Relaxed structures: NiCu

In NiCu, every Cu atom was replaced by Mn, Pd, Ag or Ir. Each began in the structure of NiCu, and the atoms and the lattice relaxed within its symmetry.

NiAg (R-3m), spin-polarized, relaxed in PBEsol (VASP):
{"group": "R-3m", "cell": {"a": 2.691, "c": 12.959}, "sites": [["Ag", "3a", 0, 0, 0], ["Ni", "3b", 0, 0, 0.5]]}

NiIr (R-3m), held on the lattice of NiCu, spin-polarized, relaxed in PBEsol (VASP):
{"group": "R-3m", "cell": {"a": 2.473, "c": 12.202}, "sites": [["Ir", "3a", 0, 0, 0], ["Ni", "3b", 0, 0, 0.5]]}
